Relaxed structures: InAlB2P4

In InAlB2P4, one In atom in 4 was replaced by Mg or Zn. All runs used one cell of 32 atoms, in which the atoms and the lattice relaxed.

Mg substituting for In in InAlB2P4 (Pmm2), 1 in 4, relaxed in r2SCAN:
{"group": "Fmm2", "cell": {"a": 13.889, "b": 14.096, "c": 10.877}, "sites": [["Al", "8b", 0.25, 0.25, 0.2508], ["Al", "8c", 0, 0.2451, 0.2515], ["B", "16e", 0.1245, 0.1284, 0.5012], ["B", "16e", 0.125, 0.1271, 0.9979], ["In", "4a", 0, 0, 0.7511], ["In", "8d", 0.2427, 0, 0.2506], ["Mg", "4a", 0, 0, 0.2543], ["P", "8c", 0, 0.1276, 0.4028], ["P", "8c", 0, 0.1338, 0.8974], ["P", "8d", 0.1173, 0, 0.0868], ["P", "8d", 0.1279, 0, 0.5924], ["P", "16e", 0.125, 0.2486, 0.1082], ["P", "16e", 0.249, 0.1319, 0.4002]]}

Mg substituting for In in InAlB2P4 (Pmm2), 1 in 4, relaxed in PBEsol:
{"group": "Fmm2", "cell": {"a": 13.785, "b": 13.989, "c": 10.871}, "sites": [["Al", "8b", 0.25, 0.25, 0.2507], ["Al", "8c", 0, 0.2442, 0.2513], ["B", "16e", 0.1247, 0.1283, 0.5019], ["B", "16e", 0.125, 0.1272, 0.9975], ["In", "4a", 0, 0, 0.7511], ["In", "8d", 0.2416, 0, 0.2505], ["Mg", "4a", 0, 0, 0.2547], ["P", "8c", 0, 0.1272, 0.4048], ["P", "8c", 0, 0.1341, 0.8978], ["P", "8d", 0.1164, 0, 0.0852], ["P", "8d", 0.1284, 0, 0.5923], ["P", "16e", 0.1251, 0.2484, 0.1068], ["P", "16e", 0.2488, 0.1319, 0.4011]]}

Mg substituting for In in InAlB2P4 (Pmm2), 1 in 4, relaxed in HSE06:
{"group": "Fmm2", "cell": {"a": 13.773, "b": 14.119, "c": 10.862}, "sites": [["Al", "8b", 0.25, 0.25, 0.2511], ["Al", "8c", 0, 0.2449, 0.2524], ["B", "16e", 0.1246, 0.1272, 0.9977], ["B", "16e", 0.1247, 0.1287, 0.5017], ["In", "4a", 0, 0, 0.7514], ["In", "8d", 0.2419, 0, 0.2516], ["Mg", "4a", 0, 0, 0.2574], ["P", "8c", 0, 0.1279, 0.403], ["P", "8c", 0, 0.1334, 0.8966], ["P", "8d", 0.116, 0, 0.0854], ["P", "8d", 0.1287, 0, 0.5915], ["P", "16e", 0.1249, 0.2484, 0.1074], ["P", "16e", 0.2491, 0.1318, 0.4002]]}

Zn substituting for In in InAlB2P4 (Pmm2), 1 in 4, relaxed in r2SCAN:
{"group": "Fmm2", "cell": {"a": 13.892, "b": 14.068, "c": 10.78}, "sites": [["Al", "8b", 0.25, 0.25, 0.2506], ["Al", "8c", 0, 0.2464, 0.2508], ["B", "16e", 0.1238, 0.1268, 0.0012], ["B", "16e", 0.124, 0.127, 0.498], ["In", "4a", 0, 0, 0.7516], ["In", "8d", 0.2451, 0, 0.251], ["P", "8c", 0, 0.1245, 0.3947], ["P", "8c", 0, 0.1335, 0.8996], ["P", "8d", 0.1154, 0, 0.0951], ["P", "8d", 0.1268, 0, 0.5903], ["P", "16e", 0.1245, 0.2496, 0.6073], ["P", "16e", 0.2493, 0.1314, 0.9011], ["Zn", "4a", 0, 0, 0.2541]]}

Zn substituting for In in InAlB2P4 (Pmm2), 1 in 4, relaxed in PBEsol:
{"group": "Fmm2", "cell": {"a": 13.791, "b": 13.967, "c": 10.764}, "sites": [["Al", "8b", 0.25, 0.25, 0.2505], ["Al", "8c", 0, 0.2462, 0.2507], ["B", "16e", 0.1238, 0.1266, 0.0013], ["B", "16e", 0.124, 0.127, 0.4981], ["In", "4a", 0, 0, 0.7517], ["In", "8d", 0.2449, 0, 0.2508], ["P", "8c", 0, 0.1241, 0.3956], ["P", "8c", 0, 0.1336, 0.9005], ["P", "8d", 0.1147, 0, 0.0945], ["P", "8d", 0.1268, 0, 0.5896], ["P", "16e", 0.1245, 0.2496, 0.6058], ["P", "16e", 0.2493, 0.1313, 0.9021], ["Zn", "4a", 0, 0, 0.2544]]}

Zn substituting for In in InAlB2P4 (Pmm2), 1 in 4, relaxed in HSE06:
{"group": "Fmm2", "cell": {"a": 13.757, "b": 14.113, "c": 10.778}, "sites": [["Al", "8b", 0.25, 0.25, 0.2511], ["Al", "8c", 0, 0.2462, 0.2518], ["B", "16e", 0.1235, 0.1269, 0.0006], ["B", "16e", 0.1243, 0.1274, 0.499], ["In", "4a", 0, 0, 0.752], ["In", "8d", 0.2435, 0, 0.2522], ["P", "8c", 0, 0.1254, 0.3959], ["P", "8c", 0, 0.1333, 0.8982], ["P", "8d", 0.1141, 0, 0.0921], ["P", "8d", 0.1278, 0, 0.5897], ["P", "16e", 0.1245, 0.25, 0.1066], ["P", "16e", 0.2495, 0.1314, 0.9008], ["Zn", "4a", 0, 0, 0.2582]]}
